Relaxed structures: Ru2Si

The outermost plane of Ru on both faces of a (010) film of Ru2Si was replaced by Co, Pd or W. The film has 24 atoms in its cell. They relaxed, at the in-plane lattice that an earlier step gave it.

A (010) film of Ru2Si, about 8 Å thick, relaxed in PBEsol:
24
Lattice="7.3881 0 0 0 5.2342 0 0 0 18.9864" pbc="T T F"
Si 4.314 1.615 6.473
Ru 6.775 1.689 6.51
Si 6.769 4.232 6.473
Ru 4.307 4.306 6.51
Ru 2.09 2.567 6.6
Ru 1.604 5.184 6.6
Ru 5.808 0.061 8.547
Ru 3.212 0.863 8.476
Si 0.675 1.067 8.47
Ru 5.274 2.678 8.547
Ru 0.482 3.48 8.476
Si 3.019 3.684 8.47
Ru 2.114 2.556 10.439
Ru 1.58 5.173 10.439
Si 4.369 1.55 10.517
Ru 6.906 1.754 10.51
Si 6.713 4.168 10.517
Ru 4.176 4.371 10.51
Ru 5.784 0.05 12.387
Ru 5.298 2.667 12.387
Ru 3.081 0.928 12.477
Si 0.62 1.002 12.513
Ru 0.613 3.545 12.477
Si 3.075 3.62 12.513

A (010) film of Ru2Si, about 8 Å thick, relaxed in r2SCAN:
24
Lattice="7.3881 0 0 0 5.2342 0 0 0 18.9864" pbc="T T F"
Si 4.285 1.612 6.463
Ru 6.739 1.692 6.483
Si 6.797 4.23 6.463
Ru 4.343 4.31 6.483
Ru 2.088 2.585 6.575
Ru 1.606 5.202 6.575
Ru 5.814 0.048 8.544
Ru 3.198 0.859 8.472
Si 0.656 1.066 8.454
Ru 5.268 2.665 8.544
Ru 0.496 3.476 8.472
Si 3.038 3.683 8.454
Ru 2.12 2.569 10.443
Ru 1.574 5.186 10.443
Si 4.35 1.551 10.533
Ru 6.892 1.758 10.514
Si 6.732 4.168 10.533
Ru 4.19 4.375 10.514
Ru 5.782 0.032 12.412
Ru 5.3 2.649 12.412
Ru 3.045 0.925 12.504
Si 0.591 1.005 12.523
Ru 0.649 3.542 12.504
Si 3.103 3.622 12.523

A (010) film of Ru2Si, about 8 Å thick, with Co for the outermost Ru, spin-polarized, relaxed in PBEsol:
24
Lattice="7.3881 0 0 0 5.2342 0 0 0 19.0397" pbc="T T F"
Si 4.488 1.493 6.599
Si 6.594 4.11 6.599
Co 6.936 1.712 6.707
Co 4.146 4.329 6.707
Co 2.146 2.431 6.818
Co 1.548 5.048 6.818
Ru 5.806 0.113 8.503
Ru 3.183 0.858 8.521
Si 0.707 1.057 8.549
Ru 5.277 2.731 8.503
Ru 0.511 3.475 8.521
Si 2.987 3.674 8.549
Si 4.401 1.561 10.491
Ru 6.877 1.76 10.519
Ru 2.112 2.504 10.537
Si 6.682 4.178 10.491
Ru 4.205 4.377 10.519
Ru 1.582 5.121 10.537
Co 5.84 0.186 12.222
Co 5.243 2.803 12.222
Co 3.242 0.905 12.333
Co 0.452 3.522 12.333
Si 0.794 1.124 12.441
Si 2.9 3.741 12.441

A (010) film of Ru2Si, about 8 Å thick, with Co for the outermost Ru, spin-polarized, relaxed in r2SCAN (doubtful):
24
Lattice="7.3881 0 0 0 5.2342 0 0 0 19.0397" pbc="T T F"
Si 4.3 1.462 6.587
Co 6.875 1.7 6.597
Si 6.782 4.079 6.587
Co 4.207 4.317 6.597
Co 2.004 2.351 6.707
Co 1.691 4.968 6.707
Ru 5.809 0.055 8.395
Ru 5.273 2.672 8.395
Si 0.667 1.026 8.526
Si 3.027 3.643 8.526
Ru 3.118 0.866 8.592
Ru 0.576 3.483 8.592
Ru 6.812 1.751 10.448
Ru 4.27 4.369 10.448
Si 4.361 1.591 10.514
Si 6.721 4.208 10.514
Ru 2.115 2.562 10.645
Ru 1.579 5.18 10.645
Co 5.698 0.266 12.333
Co 5.385 2.883 12.333
Co 3.181 0.917 12.443
Co 0.513 3.534 12.443
Si 0.606 1.155 12.453
Si 3.088 3.773 12.453

A (010) film of Ru2Si, about 8 Å thick, with Pd for the outermost Ru, relaxed in PBEsol:
24
Lattice="7.3881 0 0 0 5.2342 0 0 0 19.0397" pbc="T T F"
Pd 6.807 1.755 6.441
Pd 4.276 4.372 6.441
Pd 2.216 2.493 6.531
Pd 1.478 5.11 6.531
Si 4.389 1.525 6.616
Si 6.694 4.142 6.616
Ru 5.831 0.124 8.489
Si 0.694 1.049 8.535
Ru 5.252 2.741 8.489
Si 3 3.666 8.535
Ru 3.143 0.852 8.59
Ru 0.551 3.469 8.59
Si 4.389 1.568 10.505
Ru 6.838 1.766 10.45
Si 6.694 4.185 10.505
Ru 4.245 4.383 10.45
Ru 2.136 2.493 10.55
Ru 1.558 5.11 10.55
Si 0.695 1.092 12.424
Si 3 3.709 12.424
Pd 5.91 0.125 12.509
Pd 5.172 2.742 12.509
Pd 3.112 0.862 12.599
Pd 0.582 3.479 12.599

A (010) film of Ru2Si, about 8 Å thick, with Pd for the outermost Ru, relaxed in r2SCAN:
24
Lattice="7.3881 0 0 0 5.2342 0 0 0 19.0397" pbc="T T F"
Pd 6.779 1.763 6.39
Pd 4.303 4.38 6.39
Pd 2.23 2.517 6.488
Pd 1.464 5.134 6.488
Si 4.37 1.517 6.602
Si 6.712 4.134 6.602
Ru 5.838 0.122 8.464
Ru 5.244 2.739 8.464
Ru 3.111 0.846 8.569
Si 0.667 1.051 8.555
Ru 0.583 3.463 8.569
Si 3.027 3.668 8.555
Si 4.361 1.566 10.485
Ru 6.805 1.771 10.47
Si 6.721 4.183 10.485
Ru 4.277 4.388 10.47
Ru 2.144 2.495 10.575
Ru 1.55 5.112 10.575
Si 0.676 1.1 12.437
Si 3.018 3.717 12.437
Pd 5.924 0.1 12.551
Pd 3.085 0.854 12.65
Pd 5.158 2.717 12.551
Pd 0.609 3.471 12.65

A (010) film of Ru2Si, about 8 Å thick, with W for the outermost Ru, relaxed in PBEsol:
24
Lattice="7.3881 0 0 0 5.2342 0 0 0 19.0397" pbc="T T F"
Si 4.091 1.541 6.188
Si 6.991 4.158 6.188
W 6.619 1.549 6.448
W 4.463 4.166 6.448
W 1.91 0.004 6.469
W 1.785 2.621 6.469
Ru 5.874 0.037 8.504
Ru 3.199 0.856 8.477
Si 0.713 1.08 8.53
Ru 5.208 2.654 8.504
Ru 0.495 3.473 8.477
Si 2.981 3.697 8.53
Si 4.407 1.537 10.509
Ru 2.18 2.58 10.536
Si 6.675 4.154 10.509
Ru 1.514 5.197 10.536
Ru 6.893 1.761 10.562
Ru 4.189 4.378 10.562
W 2.925 1.069 12.592
W 5.604 2.613 12.571
W 0.769 3.686 12.592
W 5.479 5.23 12.571
Si 0.397 1.076 12.851
Si 3.297 3.694 12.851

A (010) film of Ru2Si, about 8 Å thick, with W for the outermost Ru, relaxed in r2SCAN:
24
Lattice="7.3881 0 0 0 5.2342 0 0 0 19.0397" pbc="T T F"
Si 4.083 1.548 6.166
Si 6.999 4.165 6.166
W 6.604 1.555 6.415
W 4.479 4.172 6.415
W 1.77 2.611 6.454
W 1.924 5.229 6.454
Ru 5.878 0.008 8.489
Ru 3.175 0.847 8.472
Si 0.688 1.078 8.522
Ru 5.204 2.625 8.489
Ru 0.519 3.464 8.472
Si 3.006 3.695 8.522
Si 4.382 1.539 10.518
Si 6.7 4.156 10.518
Ru 6.869 1.77 10.568
Ru 2.184 2.609 10.55
Ru 4.213 4.387 10.568
Ru 1.51 5.226 10.55
W 5.464 0.006 12.586
W 2.909 1.063 12.625
W 5.618 2.623 12.586
W 0.785 3.68 12.625
Si 0.389 1.07 12.874
Si 3.305 3.687 12.874
